Crystal record: SrMgS2 (P4/mmm)

SrMgS2 was derived from MgSe (Fm-3m) by replacing 50% of the Mg by Sr in an ordered pattern, then replacing Se by S.

The geometry is from r2SCAN (VASP, 520 eV cutoff) under symmetry constraints. Single-point runs followed with the hybrid PBE0@PBE (GPAW). Values from PBEsol (GPAW) and the machine-learned potential MACE-MPA-0 follow a separate relaxation.

Computing times, on virtual CPUs of a shared Intel Xeon server
Method | k-points | One run
r2SCAN (VASP) | 7×7×5 | not given
r2SCAN (GPAW) | 7×7×5 | 2.6 min on 2 CPUs
PBEsol (GPAW) | 7×7×5 | 80 s on 2 CPUs
r2SCAN+rVV10 (VASP) | 7×7×5 | not given
PBE0@PBE (GPAW) | 4×4×3 | 64 s on 2 CPUs
MACE-MPA-0 | n/a | under 1 s on 1 CPU
One run is the wall time to compute the 4-atom cell from scratch, at fixed geometry with those k-points, plus any analysis of its bands, orbitals and charges, which differs between methods.

A machine-learned potential finds that this structure, once disturbed, distorts and gains at least 49 meV per atom. The formation energy's elemental references include the S8 molecule.

The crystal is tetragonal (P4/mmm). Its primitive cell in fractional coordinates:
a, b, c = 4.041, 4.041, 5.702 Å; α, β, γ = 90°, 90°, 90°
Sr 0 0 0
Mg 0.5 0.5 0.5
S 0 0 0.5
S 0.5 0.5 0

Sr has 6 S at 2.85 to 2.86 Å; Mg has 6 S at 2.85 to 2.86 Å.

Band gap (eV): r2SCAN gives 2.25, PBE0@PBE gives 3.22, PBEsol gives 1.60
Formation energy (eV/atom): r2SCAN gives −1.863, PBEsol gives −1.669, MACE-MPA-0 gives −1.604
Volume per atom (Å³): r2SCAN gives 23.28, PBEsol gives 22.75, MACE-MPA-0 gives 23.46
Bulk modulus (GPa): PBEsol gives 61, MACE-MPA-0 gives 56
Harmonic-mean electron mass (m_e): r2SCAN gives 0.226, PBEsol gives 0.192
Harmonic-mean hole mass (m_e): r2SCAN gives 0.49, PBEsol gives 0.43
Shear modulus (GPa): PBEsol gives 39, MACE-MPA-0 gives 36
Debye temperature from elasticity (K): PBEsol gives 405, MACE-MPA-0 gives 392

In r2SCAN the gap is direct; the valence edge is mainly S p; the conduction edge is mainly Mg s and S s.

At 0 K, PBEsol finds it unstable, with imaginary vibration at the zone centre (down to 80i cm⁻¹).